Relaxed structures: Y2MnIr4Si3

One point defect at a time was put into Y2MnIr4Si3: Y vacancy; Ir vacancy (site 1 of 3). The perfect cell has 30 atoms. Its lattice was held, and the atoms relaxed.

A neutral Y vacancy in Y2MnIr4Si3 (P-4m2), 30-atom cell, spin-polarized, not the ground state, relaxed in r2SCAN:
29
Lattice="4.0643 4.0643 0 -4.0643 8.1287 0 0 0 10.1833" pbc="T T T"
Mn 0.037 0.093 0.055
Mn -0.037 3.971 0.055
Si -2.032 6.097 0.153
Ir 2.032 4.064 1.386
Ir 2.001 8.05 1.459
Ir -2.001 8.207 1.459
Y -0.046 6.086 2.591
Y 0.046 10.172 2.591
Si -2.022 4.047 3.815
Si 2.032 4.064 3.774
Si -2.042 8.146 3.815
Ir 2.032 2.044 5.074
Ir 0.006 4.055 5.075
Ir 4.058 4.074 5.075
Ir -2.032 6.097 5.096
Ir 2.032 6.084 5.074
Ir 0 8.129 5.098
Si 0 2.032 6.351
Si 0.005 6.066 6.363
Si -0.005 10.191 6.363
Y 2.032 4.064 7.632
Y 2.011 8.049 7.592
Y -2.011 8.208 7.592
Ir 0 2.032 8.699
Ir -0.134 6.04 8.763
Ir 0.134 10.218 8.763
Si 2.074 2.08 10.147
Si 1.991 6.049 10.147
Mn 0 8.129 10.167

A neutral Y vacancy in Y2MnIr4Si3 (P-4m2), 30-atom cell, spin-polarized, not the ground state, relaxed in PBEsol:
29
Lattice="4.0586 4.0586 0 -4.0586 8.1173 0 0 0 9.8772" pbc="T T T"
Mn 0.001 0.035 0.02
Si 2.01 2.05 0.011
Mn -0.001 4.024 0.02
Si -2.029 6.088 0.026
Si 2.049 6.067 0.011
Mn 0 8.117 -0.001
Ir 2.029 4.059 1.308
Ir -2.025 8.138 1.305
Ir 2.025 8.097 1.305
Y -0.01 6.085 2.47
Y 0.01 10.15 2.47
Si -2.017 4.045 3.655
Si 2.029 4.059 3.658
Si -2.042 8.131 3.655
Ir -0.002 0.004 4.929
Ir 2.026 2.031 4.931
Ir 0.002 4.055 4.929
Ir -2.029 6.088 4.934
Ir 2.032 6.086 4.931
Ir 0 8.117 4.936
Si 0 2.029 6.199
Si 0.011 6.072 6.213
Si -0.011 10.162 6.213
Y 2.029 4.059 7.412
Y -2.021 8.118 7.411
Y 2.021 8.117 7.411
Ir 0 2.029 8.544
Ir 0.001 6.065 8.584
Ir -0.001 10.17 8.584

A neutral Ir vacancy (site 1 of 3) in Y2MnIr4Si3 (P-4m2), 30-atom cell, spin-polarized, not the ground state, relaxed in r2SCAN:
{"group": "C222", "cell": {"a": 5.748, "b": 17.244, "c": 10.183}, "sites": [["Ir", "2d", 0, 0, 0.5], ["Ir", "4h", 0, 0.1662, 0.5], ["Ir", "4h", 0, 0.3318, 0.5], ["Ir", "4k", 0.25, 0.25, 0.1374], ["Ir", "8l", 0.2464, 0.419, 0.8523], ["Mn", "2a", 0, 0, 0], ["Mn", "4g", 0, 0.3368, 0], ["Si", "2b", 0, 0.5, 0], ["Si", "4g", 0, 0.1637, 0], ["Si", "4k", 0.25, 0.25, 0.3704], ["Si", "8l", 0.2426, 0.4176, 0.6182], ["Y", "4k", 0.25, 0.25, 0.7498], ["Y", "8l", 0.2445, 0.0848, 0.2583]]}

A neutral Ir vacancy (site 1 of 3) in Y2MnIr4Si3 (P-4m2), 30-atom cell, spin-polarized, not the ground state, relaxed in PBEsol:
{"group": "C222", "cell": {"a": 5.74, "b": 17.219, "c": 9.877}, "sites": [["Ir", "2d", 0, 0, 0.5], ["Ir", "4h", 0, 0.1661, 0.5], ["Ir", "4h", 0, 0.3321, 0.5], ["Ir", "4k", 0.25, 0.25, 0.1271], ["Ir", "8l", 0.2477, 0.4185, 0.8629], ["Mn", "2a", 0, 0, 0], ["Mn", "4g", 0, 0.3356, 0], ["Si", "2b", 0, 0.5, 0], ["Si", "4g", 0, 0.1633, 0], ["Si", "4k", 0.25, 0.25, 0.3667], ["Si", "8l", 0.2428, 0.4176, 0.6229], ["Y", "4k", 0.25, 0.25, 0.7533], ["Y", "8l", 0.2457, 0.0851, 0.2522]]}
